Relaxed structures: Ru2IrCo

Films of Ru2IrCo with (11-20) faces were cut to different thicknesses. Each has the bulk's composition, and bare surfaces. The in-plane lattice was held at the bulk's, and all atoms relaxed.

Ru2IrCo (P-6m2), spin-polarized, relaxed in r2SCAN:
{"group": "P-6m2", "cell": {"a": 2.683, "c": 16.827}, "sites": [["Co", "2i", "2/3", "1/3", 0.1207], ["Ir", "2i", "2/3", "1/3", 0.3702], ["Ru", "1c", "1/3", "2/3", 0], ["Ru", "1d", "1/3", "2/3", 0.5], ["Ru", "2h", "1/3", "2/3", 0.241]]}

The (11-20) surface of Ru2IrCo (P-6m2), 4.0 Å film, spin-polarized, relaxed in r2SCAN:
24
Lattice="16.829 0 0 0 4.6478 0 0 0 15.669" pbc="T T F"
Ru 8.414 0.6 6.62
Ru 4.134 0.684 6.587
Ru 12.695 0.684 6.587
Ru 0 0.766 6.603
Ir 6.264 3.939 6.552
Ir 10.565 3.939 6.552
Co 2.047 4.006 6.67
Co 14.782 4.006 6.67
Co 2.07 1.536 7.834
Co 14.759 1.536 7.834
Ir 6.215 1.671 7.834
Ir 10.614 1.671 7.834
Ru 8.414 2.915 7.834
Ru 4.055 3.035 7.834
Ru 12.774 3.035 7.834
Ru 0 3.124 7.834
Ru 8.414 0.6 9.049
Co 2.047 4.006 8.999
Co 14.782 4.006 8.999
Ru 4.134 0.684 9.082
Ru 12.695 0.684 9.082
Ru 0 0.766 9.066
Ir 6.264 3.939 9.117
Ir 10.565 3.939 9.117

The (11-20) surface of Ru2IrCo (P-6m2), 4.0 Å film, spin-polarized, relaxed in PBEsol:
24
Lattice="16.6548 0 0 0 4.6227 0 0 0 15.669" pbc="T T F"
Ru 4.019 0.648 6.615
Ru 8.327 0.574 6.612
Ru 12.636 0.648 6.615
Ru 0 0.7 6.62
Ir 6.171 3.981 6.592
Ir 10.483 3.981 6.592
Co 2.009 3.975 6.687
Co 14.646 3.975 6.687
Co 1.974 1.658 7.834
Ir 6.136 1.682 7.834
Ir 10.519 1.682 7.834
Co 14.681 1.658 7.834
Ru 8.327 2.891 7.834
Ru 0 3.01 7.834
Ru 3.965 2.962 7.834
Ru 12.69 2.962 7.834
Ru 0 0.7 9.049
Co 2.009 3.975 8.982
Co 14.646 3.975 8.982
Ru 4.019 0.648 9.054
Ru 8.327 0.574 9.057
Ru 12.636 0.648 9.054
Ir 6.171 3.981 9.077
Ir 10.483 3.981 9.077

The (11-20) surface of Ru2IrCo (P-6m2), 5.3 Å film, spin-polarized, relaxed in r2SCAN:
32
Lattice="16.829 0 0 0 4.6478 0 0 0 17.0034" pbc="T T F"
Ru 8.414 0.637 6.533
Ru 4.125 0.715 6.546
Ru 12.704 0.715 6.546
Ru 0 0.787 6.543
Ir 6.272 3.877 6.566
Ir 10.557 3.877 6.566
Co 2.06 3.999 6.82
Co 14.768 3.999 6.82
Co 2.062 1.612 7.755
Ir 6.252 1.582 7.8
Ir 10.577 1.582 7.8
Co 14.767 1.612 7.755
Ru 4.121 3.044 7.848
Ru 8.414 2.998 7.831
Ru 12.708 3.044 7.848
Ru 0 3.103 7.869
Ru 0 0.78 9.134
Ru 4.121 0.72 9.155
Ru 8.414 0.674 9.172
Ru 12.708 0.72 9.155
Co 2.062 3.936 9.248
Ir 6.252 3.906 9.203
Ir 10.577 3.906 9.203
Co 14.767 3.936 9.248
Co 2.06 1.675 10.183
Co 14.768 1.675 10.183
Ir 6.272 1.553 10.438
Ir 10.557 1.553 10.438
Ru 4.125 3.039 10.457
Ru 8.414 2.961 10.47
Ru 12.704 3.039 10.457
Ru 0 3.111 10.46

The (11-20) surface of Ru2IrCo (P-6m2), 5.3 Å film, spin-polarized, relaxed in PBEsol:
32
Lattice="16.6548 0 0 0 4.6227 0 0 0 17.0034" pbc="T T F"
Ru 4.032 0.681 6.613
Ru 8.327 0.663 6.558
Ru 12.623 0.681 6.613
Ir 6.19 3.874 6.558
Ir 10.465 3.874 6.558
Ru 0 0.738 6.661
Co 2.016 3.992 6.801
Co 14.639 3.992 6.801
Co 2.027 1.645 7.818
Ir 6.186 1.567 7.808
Ir 10.469 1.567 7.808
Co 14.628 1.645 7.818
Ru 0 3.037 7.836
Ru 4.047 3.017 7.827
Ru 8.327 2.991 7.829
Ru 12.608 3.017 7.827
Ru 0 0.726 9.168
Ru 4.047 0.706 9.176
Ru 8.327 0.68 9.175
Ru 12.608 0.706 9.176
Ir 6.186 3.879 9.195
Ir 10.469 3.879 9.195
Co 2.027 3.956 9.186
Co 14.628 3.956 9.186
Co 2.016 1.681 10.203
Co 14.639 1.681 10.203
Ru 0 3.05 10.343
Ir 6.19 1.562 10.445
Ir 10.465 1.562 10.445
Ru 4.032 2.993 10.39
Ru 8.327 2.974 10.446
Ru 12.623 2.993 10.39

The (11-20) surface of Ru2IrCo (P-6m2), 6.7 Å film, spin-polarized, relaxed in r2SCAN:
40
Lattice="16.829 0 0 0 4.6478 0 0 0 18.3379" pbc="T T F"
Ru 8.414 0.71 6.525
Ru 4.106 0.737 6.56
Ru 12.723 0.737 6.56
Ru 0 0.784 6.609
Ir 6.256 3.889 6.578
Ir 10.573 3.889 6.578
Co 2.04 3.968 6.761
Co 14.789 3.968 6.761
Ir 6.253 1.589 7.78
Ir 10.576 1.589 7.78
Ru 4.088 3.05 7.827
Ru 8.414 3.023 7.797
Ru 12.741 3.05 7.827
Ru 0 3.078 7.835
Co 2.072 1.541 7.851
Co 14.756 1.541 7.851
Ru 0 0.79 9.169
Ru 4.132 0.752 9.169
Ru 8.414 0.775 9.169
Ru 12.697 0.752 9.169
Co 2.048 3.941 9.169
Ir 6.263 3.862 9.169
Ir 10.566 3.862 9.169
Co 14.781 3.941 9.169
Co 2.072 1.541 10.487
Co 14.756 1.541 10.487
Ru 4.088 3.05 10.511
Ru 8.414 3.023 10.541
Ru 12.741 3.05 10.511
Ru 0 3.078 10.503
Ir 6.253 1.589 10.558
Ir 10.576 1.589 10.558
Co 2.04 3.968 11.577
Co 14.789 3.968 11.577
Ru 0 0.784 11.729
Ru 4.106 0.737 11.777
Ru 8.414 0.71 11.813
Ru 12.723 0.737 11.777
Ir 6.256 3.889 11.76
Ir 10.573 3.889 11.76

The (11-20) surface of Ru2IrCo (P-6m2), 6.7 Å film, spin-polarized, relaxed in PBEsol:
40
Lattice="16.6548 0 0 0 4.6227 0 0 0 18.3379" pbc="T T F"
Ru 0 0.732 6.638
Ru 3.988 0.717 6.601
Ru 8.327 0.68 6.564
Ru 12.667 0.717 6.601
Ir 6.172 3.882 6.581
Ir 10.483 3.882 6.581
Co 2.006 3.925 6.773
Co 14.649 3.925 6.773
Ir 6.165 1.576 7.786
Ir 10.49 1.576 7.786
Ru 0 3.042 7.842
Ru 4.02 3.027 7.818
Ru 8.327 2.993 7.793
Ru 12.635 3.027 7.818
Co 2.005 1.619 7.89
Co 14.65 1.619 7.89
Ru 0 0.778 9.169
Ru 4.013 0.779 9.169
Ru 8.327 0.765 9.169
Ru 12.642 0.779 9.169
Ir 6.183 3.846 9.169
Ir 10.472 3.846 9.169
Co 2.023 3.892 9.169
Co 14.632 3.892 9.169
Co 2.005 1.619 10.448
Co 14.65 1.619 10.448
Ru 0 3.042 10.496
Ru 4.02 3.027 10.52
Ru 8.327 2.993 10.545
Ru 12.635 3.027 10.52
Ir 6.165 1.576 10.552
Ir 10.49 1.576 10.552
Co 2.006 3.925 11.565
Co 14.649 3.925 11.565
Ru 0 0.732 11.699
Ru 3.988 0.717 11.737
Ru 12.667 0.717 11.737
Ru 8.327 0.68 11.774
Ir 6.172 3.882 11.757
Ir 10.483 3.882 11.757
